Zr6RuIn2 (P-62m)

This crystal was built from Zr6RuGa2 (P-62m) by replacing Ga by In.

We optimised the atoms and lattice with plane-wave r2SCAN in our DFT code, keeping the symmetry. For comparison we relaxed it with the hybrid HSE06 (our DFT code), PBEsol (our DFT code) and the machine-learned potential SevenNet-l3i5.

Computing times, on virtual CPUs of a shared AMD EPYC server
Method | k-points | One run
r2SCAN (our DFT code) | 5×5×10 | 71 s on 1 CPU
r2SCAN (VASP) | 5×5×10 | not given
PBEsol (our DFT code) | 5×5×10 | 43 s on 1 CPU
SCAN (VASP) | 5×5×10 | not given
OFR2 (VASP) | 5×5×10 | not given
HSEsol (our DFT code) | 5×5×10 | 64 s on 8 CPUs
HSE06 (our DFT code) | 5×5×10 | 53 s on 8 CPUs
SevenNet-l3i5 | n/a | under 1 s on 1 CPU
One run is the wall time to compute the 9-atom cell from scratch, at fixed geometry with those k-points, plus any analysis of its bands, orbitals and charges, which differs between methods.

HSE06 tends to make a metal's bands too wide and its moments too large, so a GGA is often nearer to measurement. The density of states is a broadened average over interpolated bands, and can be 20% or more from the value at the Fermi level itself.

The crystal is hexagonal (P-62m). Its primitive cell in POSCAR format:
Zr6RuIn2
1.0
8.187 0 0
-4.0935 7.0901 0
0 0 3.4034
In Zr Ru
2 6 1
Direct
0.3333 0.6667 0.5
0.6667 0.3333 0.5
0.3911 0 0
0.6089 0.6089 0
0 0.3911 0
0.7496 0 0.5
0.2504 0.2504 0.5
0 0.7496 0.5
0 0 0

Property | r2SCAN | HSE06 | PBEsol | SevenNet-l3i5
Formation energy (eV/atom) | −0.370 | −0.373 | −0.325 | −0.301
Volume per atom (Å³) | 21.95 | 21.89 | 21.19 | 22.23
Bulk modulus (GPa) | 106 | 104 | 110 | 92
Density of states at E_F (states/eV per atom) | 1.10 | 0.91 | 1.13 | n/a
Shear modulus (GPa) | 45 | 41 | 44 | 12
Debye temperature from elasticity (K) | 292 | 282 | 288 | 155
Highest phonon at Γ (cm⁻¹) | n/a | 199 | 202 | 167

It has no band gap in r2SCAN, and the states at the Fermi level are mainly Zr d. It has none in HSEsol or HSE06 either.

At 0 K, PBEsol finds no imaginary vibration at the zone centre, though SevenNet-l3i5 finds it unstable, with imaginary vibration in a supercell of 36 atoms (down to 43i cm⁻¹).